Relaxed structures: MgCo6P4

In MgCo6P4, one P atom in 12 (9-fold site) was replaced by S, Sb or Te. All runs used one cell of 33 atoms, in which the atoms and the lattice relaxed.

MgCo6P4 (P-6m2), relaxed in r2SCAN:
{"group": "P-6m2", "cell": {"a": 6.496, "c": 3.344}, "sites": [["Co", "3j", 0.0691, 0.5346, 0], ["Co", "3k", 0.3991, 0.1995, 0.5], ["Mg", "1a", 0, 0, 0], ["P", "1e", "2/3", "1/3", 0], ["P", "3k", 0.1861, 0.3722, 0.5]]}

S substituting for P (9-fold site) in MgCo6P4 (P-6m2), 1 in 12, relaxed in r2SCAN:
{"group": "R32", "cell": {"a": 11.249, "c": 10.039}, "sites": [["Co", "9d", 0, 0.1993, 0], ["Co", "9e", 0, 0.8661, 0.5], ["Co", "18f", 0.0002, 0.8659, 0.1664], ["Co", "18f", 0.0008, 0.2018, 0.6669], ["Mg", "9d", 0, 0.6653, 0], ["P", "6c", 0, 0, 0.3337], ["P", "9e", 0, 0.4812, 0.5], ["P", "18f", 0.0003, 0.4807, 0.1669], ["S", "3a", 0, 0, 0]]}

S substituting for P (9-fold site) in MgCo6P4 (P-6m2), 1 in 12, relaxed in PBEsol:
{"group": "R32", "cell": {"a": 11.221, "c": 9.991}, "sites": [["Co", "9d", 0, 0.866, 0], ["Co", "9e", 0, 0.1998, 0.5], ["Co", "18f", 0.0001, 0.8662, 0.6656], ["Co", "18f", 0.0005, 0.2018, 0.167], ["Mg", "9e", 0, 0.6654, 0.5], ["P", "6c", 0, 0, 0.1665], ["P", "9d", 0, 0.4796, 0], ["P", "18f", 0.0003, 0.4793, 0.6669], ["S", "3b", 0, 0, 0.5]]}

Sb substituting for P (9-fold site) in MgCo6P4 (P-6m2), 1 in 12, relaxed in r2SCAN:
{"group": "R32", "cell": {"a": 11.42, "c": 10.086}, "sites": [["Co", "9d", 0, 0.8672, 0], ["Co", "9e", 0, 0.2116, 0.5], ["Co", "18f", 0, 0.8592, 0.3178], ["Co", "18f", 0.0012, 0.2031, 0.8377], ["Mg", "9e", 0, 0.6721, 0.5], ["P", "6c", 0, 0, 0.1635], ["P", "9d", 0, 0.4802, 0], ["P", "18f", 0.0008, 0.4815, 0.6642], ["Sb", "3b", 0, 0, 0.5]]}

Sb substituting for P (9-fold site) in MgCo6P4 (P-6m2), 1 in 12, relaxed in PBEsol:
{"group": "R32", "cell": {"a": 11.399, "c": 10.02}, "sites": [["Co", "9d", 0, 0.8666, 0], ["Co", "9e", 0, 0.2111, 0.5], ["Co", "18f", 0.0001, 0.8591, 0.3173], ["Co", "18f", 0.0007, 0.2032, 0.8374], ["Mg", "9e", 0, 0.6728, 0.5], ["P", "6c", 0, 0, 0.1631], ["P", "9d", 0, 0.4783, 0], ["P", "18f", 0.0006, 0.4798, 0.664], ["Sb", "3b", 0, 0, 0.5]]}

Te substituting for P (9-fold site) in MgCo6P4 (P-6m2), 1 in 12, relaxed in r2SCAN:
{"group": "R32", "cell": {"a": 11.416, "c": 10.097}, "sites": [["Co", "9d", 0, 0.8671, 0], ["Co", "9e", 0, 0.2098, 0.5], ["Co", "18f", 0.0004, 0.8597, 0.6808], ["Co", "18f", 0.0005, 0.2026, 0.8371], ["Mg", "9e", 0, 0.6706, 0.5], ["P", "6c", 0, 0, 0.1632], ["P", "9d", 0, 0.4807, 0], ["P", "18f", 0.0014, 0.4817, 0.6644], ["Te", "3b", 0, 0, 0.5]]}

Te substituting for P (9-fold site) in MgCo6P4 (P-6m2), 1 in 12, relaxed in PBEsol:
{"group": "R32", "cell": {"a": 11.389, "c": 10.038}, "sites": [["Co", "9d", 0, 0.2094, 0], ["Co", "9e", 0, 0.8666, 0.5], ["Co", "18f", 0.0001, 0.2028, 0.3367], ["Co", "18f", 0.0003, 0.8597, 0.1811], ["Mg", "9d", 0, 0.6713, 0], ["P", "6c", 0, 0, 0.3371], ["P", "9e", 0, 0.4787, 0.5], ["P", "18f", 0.0012, 0.4801, 0.1642], ["Te", "3a", 0, 0, 0]]}
